Crystal record: Na2Ag3Br5 (C2/m)

This crystal was built from Na2Tl3Br5 (C2/m) by replacing Tl by Ag.

How was it computed?
We optimised the atoms and lattice with plane-wave r2SCAN in our DFT code, keeping the symmetry. We then ran G0W0@r2SCAN (VASP) on the result. For comparison we relaxed it with PBEsol (our DFT code).

Computing times, on virtual CPUs of a shared AMD EPYC server
Method | k-points | One run
r2SCAN (our DFT code) | 6×6×6 | 2.2 min on 1 CPU
PBEsol (our DFT code) | 6×6×6 | 90 s on 1 CPU
HSE06 (our DFT code) | 3×3×3 | 70 s on 1 CPU
HSE12s (our DFT code) | 3×3×3 | 62 s on 1 CPU
G0W0@r2SCAN (VASP) | 3×3×3 | not given
evGW0@r2SCAN (VASP) | 2×2×2 | not given
One run is the wall time to compute the 10-atom cell from scratch, at fixed geometry with those k-points, plus any analysis of its bands, orbitals and charges, which differs between methods.

The G0W0@r2SCAN gap is rough, as its basis and k-mesh aren't fully converged. The formation energy's elemental references include the Br2 molecule.

Where are the atoms?
The crystal is monoclinic (C2/m). Its primitive cell in POSCAR format:
Na2Ag3Br5
1.0
0 -4.1484 0
-6.8526 2.0742 -0.1225
-1.7763 2.0742 -8.8159
Na Br Ag
2 5 3
Direct
0.5995 0.8024 0.3965
0.4005 0.1976 0.6035
0 0.5 0.5
0.799 0.8917 0.7064
0.201 0.1083 0.2936
0.6025 0.2997 0.9053
0.3975 0.7003 0.0947
0 0 0
0.8038 0.4075 0.2
0.1962 0.5925 0.8

What does the calculation predict?
Method | Band gap (eV) | Formation energy (eV/atom) | Volume per atom (Å³) | Mean static permittivity
r2SCAN | 2.07 | −1.081 | 24.97 | 9.7
G0W0@r2SCAN | 3.12 | n/a | n/a | n/a
PBEsol | 1.28 | −0.891 | 23.95 | 10.6

In r2SCAN the gap is indirect; the valence edge is mainly Br p and Ag d; the conduction edge is mainly Ag s, Br s and Na s. The self-consistent evGW0@r2SCAN in the program VASP gives a band gap of 3.32 eV. GAM in the program VASP disagrees on the volume per atom, giving 27.99 Å³.

What is known of its stability?
At 0 K, r2SCAN finds no imaginary vibration at the zone centre.